LiCuAl2Se4 (I-42m)

The starting structure is a calculated one from the Alexandria database (agm004851927).

Method
HSE06: hybrid DFT (our DFT code), gave the structure
r2SCAN: meta-GGA DFT (our DFT code), relaxed for itself
PET-OMat-S: machine-learned potential, relaxed for itself
OFR2: meta-GGA DFT (VASP), relaxed for itself

Computing times, on virtual CPUs of a shared AMD EPYC server
Method | k-points | One run
HSE06 (our DFT code) | 4×4×4 | 65 s on 2 CPUs
r2SCAN (our DFT code) | 7×7×7 | 85 s on 1 CPU
OFR2 (VASP) | 7×7×7 | not given
MS2 (GPAW) | 7×7×7 | not given
sX-LDA (VASP) | 3×3×3 | not given
PET-OMat-S | n/a | under 1 s on 1 CPU
One run is the wall time to compute the 8-atom cell from scratch, at fixed geometry with those k-points, plus any analysis of its bands, orbitals and charges, which differs between methods. Semilocal runs correct the energies, forces and stresses of HSE06 (our DFT code) and sX-LDA (VASP) for a coarse k-mesh, and a single run's time leaves them out.

OFR2 is an orbital-free form of r2SCAN, made for metals, which takes the density's Laplacian in place of the kinetic energy density. OFR2 typically makes a semiconductor's gap 1.0 eV too narrow.

Structure
The crystal is tetragonal (I-42m). Its primitive cell in extended XYZ format, in Å:
8
Lattice="-2.7575 2.7575 5.8633 2.7575 -2.7575 5.8633 2.7575 2.7575 -5.8633" pbc="T T T"
Li 0 0 0
Al 2.758 0 2.932
Al 0 2.758 2.932
Cu 0 0 5.863
Se 1.362 -1.362 4.349
Se 1.396 1.396 1.514
Se -1.362 1.362 4.349
Se 1.362 1.362 7.377

Li has 4 Se at 2.49 Å; Al has 4 Se at 2.41 Å; Cu has 4 Se at 2.45 Å.

Properties
Property | Method and value
Band gap (eV) | HSE06 gives 2.56, r2SCAN gives 1.86, OFR2 gives 1.59
Formation energy (eV/atom) | HSE06 gives −1.005, r2SCAN gives −0.989, PET-OMat-S gives −0.845, OFR2 gives −0.889
Volume per atom (Å³) | HSE06 gives 22.29, r2SCAN gives 22.11, PET-OMat-S gives 22.61, OFR2 gives 21.73
Bulk modulus (GPa) | PET-OMat-S gives 51
Harmonic-mean electron mass (m_e) | r2SCAN gives 0.212
Shear modulus (GPa) | PET-OMat-S gives 24
Debye temperature from elasticity (K) | PET-OMat-S gives 286
Highest TO phonon at Γ (cm⁻¹) | HSE06 gives 417, r2SCAN gives 413, PET-OMat-S gives 398

In HSE06 the gap is direct.

Stability
At 0 K, HSE06 finds no imaginary vibration at the zone centre.